Relaxed structures: MgCd2ZnS4

A uniaxial stress strained MgCd2ZnS4 along [11-20]. Positive strain is tensile. The atoms and the rest of the lattice relaxed, so that the only stress is the imposed one.

MgCd2ZnS4 (P3m1), relaxed in PBEsol (VASP):
{"group": "P3m1", "cell": {"a": 4.005, "c": 26.261}, "sites": [["Cd", "1b", "1/3", "2/3", 0.3715], ["Cd", "1b", "1/3", "2/3", 0.8804], ["Cd", "1c", "2/3", "1/3", 0.5032], ["Cd", "1c", "2/3", "1/3", 0.7486], ["Mg", "1c", "2/3", "1/3", 0.0059], ["Mg", "1c", "2/3", "1/3", 0.2425], ["S", "1a", 0, 0, 0.2134], ["S", "1a", 0, 0, 0.7131], ["S", "1b", "1/3", "2/3", 0.4672], ["S", "1b", "1/3", "2/3", 0.9762], ["S", "1c", "2/3", "1/3", 0.0991], ["S", "1c", "2/3", "1/3", 0.3354], ["S", "1c", "2/3", "1/3", 0.5993], ["S", "1c", "2/3", "1/3", 0.8443], ["Zn", "1a", 0, 0, 0.1252], ["Zn", "1a", 0, 0, 0.6246]]}

MgCd2ZnS4 (P3m1), -0.8% uniaxial strain along [11-20], relaxed in PBEsol (VASP):
{"group": "Cm", "cell": {"a": 6.963, "b": 3.973, "c": 26.309, "beta": 90.02}, "sites": [["Cd", "2a", 0.1656, 0.5, 0.5033], ["Cd", "2a", 0.1679, 0.5, 0.7487], ["Cd", "2a", 0.4983, 0.5, 0.3717], ["Cd", "2a", 0.4987, 0.5, 0.8806], ["Mg", "2a", 0.1656, 0.5, 0.006], ["Mg", "2a", 0.1681, 0.5, 0.2426], ["S", "2a", 0.1663, 0.5, 0.5992], ["S", "2a", 0.1665, 0.5, 0.099], ["S", "2a", 0.1669, 0.5, 0.3353], ["S", "2a", 0.1673, 0.5, 0.8442], ["S", "2a", 0.3364, 0, 0.2133], ["S", "2a", 0.3365, 0, 0.7129], ["S", "2a", 0.497, 0.5, 0.4671], ["S", "2a", 0.4973, 0.5, 0.9761], ["Zn", "2a", 0.334, 0, 0.6247], ["Zn", "2a", 0.3341, 0, 0.1252]]}

MgCd2ZnS4 (P3m1), +0.8% uniaxial strain along [11-20], relaxed in PBEsol (VASP):
{"group": "Cm", "cell": {"a": 6.912, "b": 4.037, "c": 26.212, "beta": 90.02}, "sites": [["Cd", "2a", 0.3322, 0, 0.503], ["Cd", "2a", 0.3347, 0, 0.7485], ["Cd", "2a", 0.4983, 0.5, 0.3714], ["Cd", "2a", 0.4987, 0.5, 0.8803], ["Mg", "2a", 0.3323, 0, 0.0058], ["Mg", "2a", 0.3348, 0, 0.2424], ["S", "2a", 0.1698, 0.5, 0.2136], ["S", "2a", 0.1699, 0.5, 0.7132], ["S", "2a", 0.333, 0, 0.5994], ["S", "2a", 0.3332, 0, 0.0992], ["S", "2a", 0.3336, 0, 0.3355], ["S", "2a", 0.334, 0, 0.8444], ["S", "2a", 0.4969, 0.5, 0.4673], ["S", "2a", 0.4972, 0.5, 0.9763], ["Zn", "2a", 0.1673, 0.5, 0.6246], ["Zn", "2a", 0.1675, 0.5, 0.1251]]}

MgCd2ZnS4 (P3m1), +1.6% uniaxial strain along [11-20], relaxed in PBEsol (VASP):
{"group": "Cm", "cell": {"a": 6.886, "b": 4.069, "c": 26.161, "beta": 90.04}, "sites": [["Cd", "2a", 0.3308, 0, 0.5028], ["Cd", "2a", 0.3362, 0, 0.7484], ["Cd", "2a", 0.4965, 0.5, 0.3712], ["Cd", "2a", 0.4972, 0.5, 0.8802], ["Mg", "2a", 0.3311, 0, 0.0057], ["Mg", "2a", 0.3364, 0, 0.2423], ["S", "2a", 0.1732, 0.5, 0.2137], ["S", "2a", 0.1734, 0.5, 0.7133], ["S", "2a", 0.3328, 0, 0.5994], ["S", "2a", 0.3333, 0, 0.0993], ["S", "2a", 0.3337, 0, 0.3356], ["S", "2a", 0.3343, 0, 0.8446], ["S", "2a", 0.4935, 0.5, 0.4674], ["S", "2a", 0.4942, 0.5, 0.9765], ["Zn", "2a", 0.1681, 0.5, 0.6245], ["Zn", "2a", 0.1685, 0.5, 0.1251]]}

MgCd2ZnS4 (P3m1), +1.6% uniaxial strain along [11-20], other dimensions held, relaxed in PBEsol (VASP):
{"group": "Cm", "cell": {"a": 6.937, "b": 4.069, "c": 26.261, "beta": 90.0}, "sites": [["Cd", "2a", 0.3319, 0, 0.5028], ["Cd", "2a", 0.335, 0, 0.7483], ["Cd", "2a", 0.4977, 0.5, 0.3713], ["Cd", "2a", 0.4981, 0.5, 0.88], ["Mg", "2a", 0.3319, 0, 0.0056], ["Mg", "2a", 0.3352, 0, 0.2424], ["S", "2a", 0.1709, 0.5, 0.2137], ["S", "2a", 0.1709, 0.5, 0.7134], ["S", "2a", 0.3331, 0, 0.5994], ["S", "2a", 0.3333, 0, 0.0992], ["S", "2a", 0.3337, 0, 0.3358], ["S", "2a", 0.334, 0, 0.8445], ["S", "2a", 0.4959, 0.5, 0.4675], ["S", "2a", 0.4963, 0.5, 0.9763], ["Zn", "2a", 0.1676, 0.5, 0.6246], ["Zn", "2a", 0.1678, 0.5, 0.1252]]}
